Relaxed structures: Y2CuZn4Ga3

Biaxial strain was applied to Y2CuZn4Ga3 in the (100) plane. Positive strain is tensile. The atoms and the rest of the lattice relaxed, so that the only stress is the imposed one.

Y2CuZn4Ga3 (P-4m2), relaxed in r2SCAN+SOC:
{"group": "P-4m2", "cell": {"a": 4.089, "c": 10.502}, "sites": [["Cu", "1a", 0, 0, 0], ["Ga", "1b", 0.5, 0.5, 0], ["Ga", "2g", 0, 0.5, 0.6409], ["Y", "2g", 0, 0.5, 0.247], ["Zn", "1c", 0.5, 0.5, 0.5], ["Zn", "1d", 0, 0, 0.5], ["Zn", "2g", 0, 0.5, 0.8686]]}

Y2CuZn4Ga3 (P-4m2), -2% biaxial strain in the (100) plane, relaxed in r2SCAN:
{"group": "Pmm2", "cell": {"a": 4.007, "b": 4.146, "c": 10.294}, "sites": [["Cu", "1a", 0, 0, 0.9961], ["Ga", "1b", 0, 0.5, 0.6404], ["Ga", "1c", 0.5, 0, 0.3599], ["Ga", "1d", 0.5, 0.5, 0.0031], ["Y", "1b", 0, 0.5, 0.247], ["Y", "1c", 0.5, 0, 0.7534], ["Zn", "1a", 0, 0, 0.5031], ["Zn", "1b", 0, 0.5, 0.8694], ["Zn", "1c", 0.5, 0, 0.1304], ["Zn", "1d", 0.5, 0.5, 0.4971]]}

Y2CuZn4Ga3 (P-4m2), -2% biaxial strain in the (100) plane, relaxed in PBEsol:
{"group": "Pmm2", "cell": {"a": 3.973, "b": 4.119, "c": 10.243}, "sites": [["Cu", "1a", 0, 0, 0.9956], ["Ga", "1b", 0, 0.5, 0.6406], ["Ga", "1c", 0.5, 0, 0.3597], ["Ga", "1d", 0.5, 0.5, 0.0035], ["Y", "1b", 0, 0.5, 0.2474], ["Y", "1c", 0.5, 0, 0.7531], ["Zn", "1a", 0, 0, 0.5036], ["Zn", "1b", 0, 0.5, 0.8689], ["Zn", "1c", 0.5, 0, 0.1309], ["Zn", "1d", 0.5, 0.5, 0.4967]]}

Y2CuZn4Ga3 (P-4m2), -2% biaxial strain in the (100) plane, relaxed in r2SCAN+SOC:
{"group": "Pmm2", "cell": {"a": 4.007, "b": 4.146, "c": 10.292}, "sites": [["Cu", "1a", 0, 0, 0.9961], ["Ga", "1b", 0, 0.5, 0.6404], ["Ga", "1c", 0.5, 0, 0.3599], ["Ga", "1d", 0.5, 0.5, 0.0031], ["Y", "1b", 0, 0.5, 0.247], ["Y", "1c", 0.5, 0, 0.7533], ["Zn", "1a", 0, 0, 0.5031], ["Zn", "1b", 0, 0.5, 0.8694], ["Zn", "1c", 0.5, 0, 0.1305], ["Zn", "1d", 0.5, 0.5, 0.4971]]}

Y2CuZn4Ga3 (P-4m2), -2% biaxial strain in the (100) plane, relaxed in HSE06:
{"group": "Pmm2", "cell": {"a": 4.037, "b": 4.175, "c": 10.42}, "sites": [["Cu", "1a", 0, 0, 0.996], ["Ga", "1b", 0, 0.5, 0.6414], ["Ga", "1c", 0.5, 0, 0.3591], ["Ga", "1d", 0.5, 0.5, 0.0033], ["Y", "1b", 0, 0.5, 0.248], ["Y", "1c", 0.5, 0, 0.7522], ["Zn", "1a", 0, 0, 0.5031], ["Zn", "1b", 0, 0.5, 0.8689], ["Zn", "1c", 0.5, 0, 0.131], ["Zn", "1d", 0.5, 0.5, 0.4971]]}

Y2CuZn4Ga3 (P-4m2), -1% biaxial strain in the (100) plane, relaxed in r2SCAN:
{"group": "Pmm2", "cell": {"a": 4.048, "b": 4.117, "c": 10.399}, "sites": [["Cu", "1a", 0, 0, 0.9981], ["Ga", "1b", 0, 0.5, 0.6407], ["Ga", "1c", 0.5, 0, 0.3595], ["Ga", "1d", 0.5, 0.5, 0.0014], ["Y", "1b", 0, 0.5, 0.247], ["Y", "1c", 0.5, 0, 0.7533], ["Zn", "1a", 0, 0, 0.5015], ["Zn", "1b", 0, 0.5, 0.869], ["Zn", "1c", 0.5, 0, 0.1309], ["Zn", "1d", 0.5, 0.5, 0.4986]]}

Y2CuZn4Ga3 (P-4m2), -1% biaxial strain in the (100) plane, relaxed in PBEsol:
{"group": "Pmm2", "cell": {"a": 4.014, "b": 4.085, "c": 10.348}, "sites": [["Cu", "1a", 0, 0, 0.9979], ["Ga", "1b", 0, 0.5, 0.6409], ["Ga", "1c", 0.5, 0, 0.3592], ["Ga", "1d", 0.5, 0.5, 0.0016], ["Y", "1b", 0, 0.5, 0.2473], ["Y", "1c", 0.5, 0, 0.7531], ["Zn", "1a", 0, 0, 0.5017], ["Zn", "1b", 0, 0.5, 0.8685], ["Zn", "1c", 0.5, 0, 0.1314], ["Zn", "1d", 0.5, 0.5, 0.4984]]}

Y2CuZn4Ga3 (P-4m2), -1% biaxial strain in the (100) plane, relaxed in r2SCAN+SOC:
{"group": "Pmm2", "cell": {"a": 4.048, "b": 4.116, "c": 10.397}, "sites": [["Cu", "1a", 0, 0, 0.9982], ["Ga", "1b", 0, 0.5, 0.6407], ["Ga", "1c", 0.5, 0, 0.3595], ["Ga", "1d", 0.5, 0.5, 0.0014], ["Y", "1b", 0, 0.5, 0.247], ["Y", "1c", 0.5, 0, 0.7532], ["Zn", "1a", 0, 0, 0.5014], ["Zn", "1b", 0, 0.5, 0.869], ["Zn", "1c", 0.5, 0, 0.131], ["Zn", "1d", 0.5, 0.5, 0.4987]]}

Y2CuZn4Ga3 (P-4m2), -1% biaxial strain in the (100) plane, relaxed in HSE06:
{"group": "Pmm2", "cell": {"a": 4.079, "b": 4.145, "c": 10.527}, "sites": [["Cu", "1a", 0, 0, 0.9982], ["Ga", "1b", 0, 0.5, 0.6416], ["Ga", "1c", 0.5, 0, 0.3586], ["Ga", "1d", 0.5, 0.5, 0.0015], ["Y", "1b", 0, 0.5, 0.2481], ["Y", "1c", 0.5, 0, 0.752], ["Zn", "1a", 0, 0, 0.5014], ["Zn", "1b", 0, 0.5, 0.8684], ["Zn", "1c", 0.5, 0, 0.1316], ["Zn", "1d", 0.5, 0.5, 0.4987]]}

Y2CuZn4Ga3 (P-4m2), +1% biaxial strain in the (100) plane, relaxed in r2SCAN:
{"group": "Pmm2", "cell": {"a": 4.062, "b": 4.13, "c": 10.609}, "sites": [["Cu", "1a", 0, 0, 0.9982], ["Ga", "1b", 0, 0.5, 0.6411], ["Ga", "1c", 0.5, 0, 0.359], ["Ga", "1d", 0.5, 0.5, 0.0013], ["Y", "1b", 0, 0.5, 0.2474], ["Y", "1c", 0.5, 0, 0.7529], ["Zn", "1a", 0, 0, 0.5014], ["Zn", "1b", 0, 0.5, 0.8682], ["Zn", "1c", 0.5, 0, 0.1317], ["Zn", "1d", 0.5, 0.5, 0.4987]]}

Y2CuZn4Ga3 (P-4m2), +1% biaxial strain in the (100) plane, relaxed in PBEsol:
{"group": "Pmm2", "cell": {"a": 4.022, "b": 4.095, "c": 10.557}, "sites": [["Cu", "1a", 0, 0, 0.9979], ["Ga", "1b", 0, 0.5, 0.6414], ["Ga", "1c", 0.5, 0, 0.3587], ["Ga", "1d", 0.5, 0.5, 0.0016], ["Y", "1b", 0, 0.5, 0.2479], ["Y", "1c", 0.5, 0, 0.7526], ["Zn", "1a", 0, 0, 0.5017], ["Zn", "1b", 0, 0.5, 0.8675], ["Zn", "1c", 0.5, 0, 0.1324], ["Zn", "1d", 0.5, 0.5, 0.4984]]}

Y2CuZn4Ga3 (P-4m2), +1% biaxial strain in the (100) plane, relaxed in r2SCAN+SOC:
{"group": "Pmm2", "cell": {"a": 4.062, "b": 4.13, "c": 10.607}, "sites": [["Cu", "1a", 0, 0, 0.9982], ["Ga", "1b", 0, 0.5, 0.6411], ["Ga", "1c", 0.5, 0, 0.359], ["Ga", "1d", 0.5, 0.5, 0.0013], ["Y", "1b", 0, 0.5, 0.2475], ["Y", "1c", 0.5, 0, 0.7529], ["Zn", "1a", 0, 0, 0.5013], ["Zn", "1b", 0, 0.5, 0.8682], ["Zn", "1c", 0.5, 0, 0.1317], ["Zn", "1d", 0.5, 0.5, 0.4987]]}

Y2CuZn4Ga3 (P-4m2), +1% biaxial strain in the (100) plane, relaxed in HSE06:
{"group": "Pmm2", "cell": {"a": 4.092, "b": 4.161, "c": 10.739}, "sites": [["Cu", "1a", 0, 0, 0.9982], ["Ga", "1b", 0, 0.5, 0.642], ["Ga", "1c", 0.5, 0, 0.3581], ["Ga", "1d", 0.5, 0.5, 0.0015], ["Y", "1b", 0, 0.5, 0.2489], ["Y", "1c", 0.5, 0, 0.7513], ["Zn", "1a", 0, 0, 0.5014], ["Zn", "1b", 0, 0.5, 0.8675], ["Zn", "1c", 0.5, 0, 0.1325], ["Zn", "1d", 0.5, 0.5, 0.4988]]}

Y2CuZn4Ga3 (P-4m2), +2% biaxial strain in the (100) plane, relaxed in r2SCAN:
{"group": "Pmm2", "cell": {"a": 4.027, "b": 4.171, "c": 10.714}, "sites": [["Cu", "1a", 0, 0, 0.9962], ["Ga", "1b", 0, 0.5, 0.6413], ["Ga", "1c", 0.5, 0, 0.359], ["Ga", "1d", 0.5, 0.5, 0.0029], ["Y", "1b", 0, 0.5, 0.2481], ["Y", "1c", 0.5, 0, 0.7525], ["Zn", "1a", 0, 0, 0.503], ["Zn", "1b", 0, 0.5, 0.8675], ["Zn", "1c", 0.5, 0, 0.1322], ["Zn", "1d", 0.5, 0.5, 0.4974]]}

Y2CuZn4Ga3 (P-4m2), +2% biaxial strain in the (100) plane, relaxed in PBEsol:
{"group": "Pmm2", "cell": {"a": 3.982, "b": 4.136, "c": 10.661}, "sites": [["Cu", "1a", 0, 0, 0.9956], ["Ga", "1b", 0, 0.5, 0.6416], ["Ga", "1c", 0.5, 0, 0.3587], ["Ga", "1d", 0.5, 0.5, 0.0034], ["Y", "1b", 0, 0.5, 0.2488], ["Y", "1c", 0.5, 0, 0.752], ["Zn", "1a", 0, 0, 0.5036], ["Zn", "1b", 0, 0.5, 0.8666], ["Zn", "1c", 0.5, 0, 0.1329], ["Zn", "1d", 0.5, 0.5, 0.4968]]}

Y2CuZn4Ga3 (P-4m2), +2% biaxial strain in the (100) plane, relaxed in r2SCAN+SOC:
{"group": "Pmm2", "cell": {"a": 4.028, "b": 4.171, "c": 10.712}, "sites": [["Cu", "1a", 0, 0, 0.9962], ["Ga", "1b", 0, 0.5, 0.6413], ["Ga", "1c", 0.5, 0, 0.359], ["Ga", "1d", 0.5, 0.5, 0.0029], ["Y", "1b", 0, 0.5, 0.2482], ["Y", "1c", 0.5, 0, 0.7524], ["Zn", "1a", 0, 0, 0.5029], ["Zn", "1b", 0, 0.5, 0.8675], ["Zn", "1c", 0.5, 0, 0.1322], ["Zn", "1d", 0.5, 0.5, 0.4974]]}

Y2CuZn4Ga3 (P-4m2), +2% biaxial strain in the (100) plane, relaxed in HSE06:
{"group": "Pmm2", "cell": {"a": 4.053, "b": 4.202, "c": 10.846}, "sites": [["Cu", "1a", 0, 0, 0.9958], ["Ga", "1b", 0, 0.5, 0.6421], ["Ga", "1c", 0.5, 0, 0.3584], ["Ga", "1d", 0.5, 0.5, 0.0034], ["Y", "1b", 0, 0.5, 0.2498], ["Y", "1c", 0.5, 0, 0.7504], ["Zn", "1a", 0, 0, 0.5032], ["Zn", "1b", 0, 0.5, 0.8666], ["Zn", "1c", 0.5, 0, 0.1331], ["Zn", "1d", 0.5, 0.5, 0.4973]]}

Y2CuZn4Ga3 (P-4m2), +2% biaxial strain in the (100) plane, other dimensions held, relaxed in r2SCAN:
{"group": "Pmm2", "cell": {"a": 4.089, "b": 4.171, "c": 10.714}, "sites": [["Cu", "1a", 0, 0, 0.9978], ["Ga", "1b", 0, 0.5, 0.6413], ["Ga", "1c", 0.5, 0, 0.3589], ["Ga", "1d", 0.5, 0.5, 0.0016], ["Y", "1b", 0, 0.5, 0.2473], ["Y", "1c", 0.5, 0, 0.7531], ["Zn", "1a", 0, 0, 0.5016], ["Zn", "1b", 0, 0.5, 0.8683], ["Zn", "1c", 0.5, 0, 0.1315], ["Zn", "1d", 0.5, 0.5, 0.4985]]}

Y2CuZn4Ga3 (P-4m2), +2% biaxial strain in the (100) plane, other dimensions held, relaxed in PBEsol:
{"group": "Pmm2", "cell": {"a": 4.054, "b": 4.136, "c": 10.661}, "sites": [["Cu", "1a", 0, 0, 0.9976], ["Ga", "1b", 0, 0.5, 0.6415], ["Ga", "1c", 0.5, 0, 0.3586], ["Ga", "1d", 0.5, 0.5, 0.0018], ["Y", "1b", 0, 0.5, 0.2478], ["Y", "1c", 0.5, 0, 0.7528], ["Zn", "1a", 0, 0, 0.5018], ["Zn", "1b", 0, 0.5, 0.8677], ["Zn", "1c", 0.5, 0, 0.1321], ["Zn", "1d", 0.5, 0.5, 0.4983]]}

Y2CuZn4Ga3 (P-4m2), +2% biaxial strain in the (100) plane, other dimensions held, relaxed in r2SCAN+SOC:
{"group": "Pmm2", "cell": {"a": 4.089, "b": 4.171, "c": 10.712}, "sites": [["Cu", "1a", 0, 0, 0.9978], ["Ga", "1b", 0, 0.5, 0.6413], ["Ga", "1c", 0.5, 0, 0.3589], ["Ga", "1d", 0.5, 0.5, 0.0016], ["Y", "1b", 0, 0.5, 0.2474], ["Y", "1c", 0.5, 0, 0.7531], ["Zn", "1a", 0, 0, 0.5016], ["Zn", "1b", 0, 0.5, 0.8683], ["Zn", "1c", 0.5, 0, 0.1316], ["Zn", "1d", 0.5, 0.5, 0.4986]]}

Y2CuZn4Ga3 (P-4m2), +2% biaxial strain in the (100) plane, other dimensions held, relaxed in HSE06:
{"group": "Pmm2", "cell": {"a": 4.12, "b": 4.202, "c": 10.846}, "sites": [["Cu", "1a", 0, 0, 0.9978], ["Ga", "1b", 0, 0.5, 0.6422], ["Ga", "1c", 0.5, 0, 0.358], ["Ga", "1d", 0.5, 0.5, 0.0018], ["Y", "1b", 0, 0.5, 0.249], ["Y", "1c", 0.5, 0, 0.7512], ["Zn", "1a", 0, 0, 0.5016], ["Zn", "1b", 0, 0.5, 0.8675], ["Zn", "1c", 0.5, 0, 0.1324], ["Zn", "1d", 0.5, 0.5, 0.4986]]}
